Relaxed structures: CrRu2

Films of CrRu2 with (001) faces were cut to different thicknesses. Each has the bulk's composition, and bare surfaces. Indices refer to the conventional cell of the ordered crystal (C2/m). On the hexagonal axes of the simpler crystal in which Cr and Ru aren't told apart, (001) is of the type {10-11}. The in-plane lattice was held at the bulk's, and all atoms relaxed.

CrRu2 (C2/m), relaxed in PBEsol:
{"group": "C2/m", "cell": {"a": 9.553, "b": 2.654, "c": 6.213, "beta": 104.3}, "sites": [["Cr", "4i", 0.0334, 0, 0.3024], ["Ru", "4i", 0.1378, 0.5, 0.0281], ["Ru", "4i", 0.1878, 0.5, 0.6319]]}

The (001) surface of CrRu2 (C2/m), 6.0 Å film, spin-polarized, relaxed in PBEsol:
6
Lattice="2.6543 0 0 -1.3272 4.7763 0 0 0 17.4314" pbc="T T F"
Ru 0 4.009 6.558
Cr 0 1.296 6.944
Ru 1.327 2.823 8.544
Ru 1.327 0.247 8.887
Cr 0 1.773 10.488
Ru 1.327 3.837 10.873

The (001) surface of CrRu2 (C2/m), 12.0 Å film, spin-polarized, relaxed in PBEsol:
12
Lattice="2.6543 0 0 -1.3272 4.7763 0 0 0 23.4514" pbc="T T F"
Ru 0 4 6.564
Cr 0 1.311 6.93
Ru 1.327 2.818 8.546
Ru 1.327 0.25 8.879
Cr 0 1.695 10.541
Ru 1.327 3.89 10.934
Ru 1.327 0.714 12.517
Cr 0 2.909 12.91
Ru 1.327 4.354 14.573
Ru 1.327 1.786 14.906
Cr 0 3.293 16.522
Ru 0 0.604 16.888

The (001) surface of CrRu2 (C2/m), 18.1 Å film, spin-polarized, relaxed in PBEsol:
18
Lattice="2.6543 0 0 -1.3272 4.7763 0 0 0 29.4714" pbc="T T F"
Ru 0 3.995 6.563
Cr 0 1.303 6.935
Ru 1.327 2.816 8.546
Ru 1.327 0.247 8.881
Cr 0 1.692 10.539
Ru 1.327 3.888 10.938
Ru 1.327 0.71 12.521
Cr 0 2.922 12.913
Ru 1.327 4.345 14.571
Ru 1.327 1.794 14.9
Cr 0 3.217 16.558
Ru 0 0.653 16.95
Ru 1.327 2.251 18.533
Cr 0 4.446 18.932
Ru 0 1.115 20.59
Ru 1.327 3.323 20.926
Cr 1.327 0.06 22.536
Ru 0 2.144 22.908
